Magnetic moments of Sr4Fe2O7 (Cmce)

The starting structure is that of Ca4Mn2O7 (Cmce), with Mn replaced by Fe, and Ca replaced by Sr.

VASP relaxed the atoms and the lattice in PBE+U, with PBE PAW potentials (O, Fe_pv, Sr_sv), a 520 eV cutoff, Gaussian smearing of 0.05 eV, U = 5.3 eV on Fe d and 5×5×2 k-points along the computed cell's own vectors. r2SCAN was run once at that geometry, with no U, from the same starting spins. The spins are collinear and spin–orbit coupling is left out, so no moment has an orbital part. An atom's moment is the part within a sphere round it, so the atoms' moments needn't add up to the cell's. In a test, such moments on V to Ni lay typically 0.2 to 0.4 μB from measured ordered moments. In a test, a search of spin orders like the one below ended with antiparallel spins for three in four known antiferromagnets, and with parallel ones for seven in eight ferromagnets.

Computing times, on virtual CPUs of a shared Intel Xeon server
Method | k-points | Work | Runs | Total CPU time
PBE+U (VASP) | 5×5×2 | 1 cell of 26 atoms, relaxed | 6 | 3.8 h
r2SCAN (VASP) | 5×5×2 | 1 cell of 26 atoms, fixed geometry | 1 | 95 min
A total includes any relaxation, mostly from another method's geometry, and further runs for band edges, spin states, other properties or references, whose cells and meshes can differ.

The PBE+U formation energy is against the pure elements, each relaxed by the same method but with no U on Fe. It includes the fitted corrections of Wang et al. (2021) that the Materials Project uses: −0.687 eV for each O and −2.256 eV for each Fe. In a test on known compounds, such values lay typically 0.05 eV per atom from measured enthalpies, and over 0.18 in one case of ten. It doesn't show whether the crystal is stable against other compounds.

The crystal is orthorhombic (Cmce). Its 26-atom cell in fractional coordinates:
a, b, c = 7.099, 7.099, 10.693 Å; α, β, γ = 90°, 90°, 45.9°
O 0.5 0.5 0
O 0 0 0.5
O 0.9425 0.0575 0.7869
O 0.4425 0.5575 0.7131
O 0.5575 0.4425 0.2869
O 0.0575 0.9425 0.2131
O 0.1121 0.5741 0.3813
O 0.9259 0.3879 0.1187
O 0.3879 0.9259 0.8813
O 0.5741 0.1121 0.6187
O 0.8879 0.4259 0.6187
O 0.0741 0.6121 0.8813
O 0.4259 0.8879 0.3813
O 0.6121 0.0741 0.1187
Fe 0.7407 0.2593 0.1367
Fe 0.7593 0.2407 0.6367
Fe 0.2407 0.7593 0.3633
Fe 0.2593 0.7407 0.8633
Sr 0.9221 0.3801 0.3772
Sr 0.1199 0.5779 0.1228
Sr 0.5779 0.1199 0.8772
Sr 0.3801 0.9221 0.6228
Sr 0.6199 0.0779 0.3772
Sr 0.4221 0.8801 0.1228
Sr 0.8801 0.4221 0.8772
Sr 0.0779 0.6199 0.6228

Spin moments in μB, in the same order of atoms:
PBE+U: 0.00 0.00 0.04 −0.04 0.04 −0.04 −0.09 0.09 −0.09 0.09 0.09 −0.09 −0.09 0.09 4.14 4.14 −4.14 −4.14 0.00 0.00 0.00 0.00 0.00 0.00 0.00 0.00
r2SCAN: 0.00 0.00 0.07 −0.07 0.07 −0.07 −0.11 0.11 −0.11 0.11 0.11 −0.11 −0.11 0.11 3.89 3.89 −3.89 −3.89 0.00 0.00 0.00 0.00 0.00 0.00 0.00 0.00

Property | Method and value
Net spin moment of the 26-atom cell | PBE+U gives 0.00 μB, r2SCAN gives 0.00 μB
Formation energy | PBE+U gives −2.610 eV/atom
Volume | PBE+U gives 14.88 Å³ per atom

In PBE+U the state given has antiparallel spins that cancel, and a gap at the computed k-points. Its spins started with sizes of 5 μB on Fe. The crystal was first relaxed from a start with parallel spins, and two other patterns of signs were then tried at that geometry. The lower lay 160 meV per atom of Fe below the first state, so it was relaxed in its turn and is the one given. The first had parallel spins, with a net moment of 20.00 μB for this cell. An order that wasn't tried may lie lower. The relaxation kept the symmetry of the atoms and their starting spins. Any distortions of under 0.02 Å were then averaged out.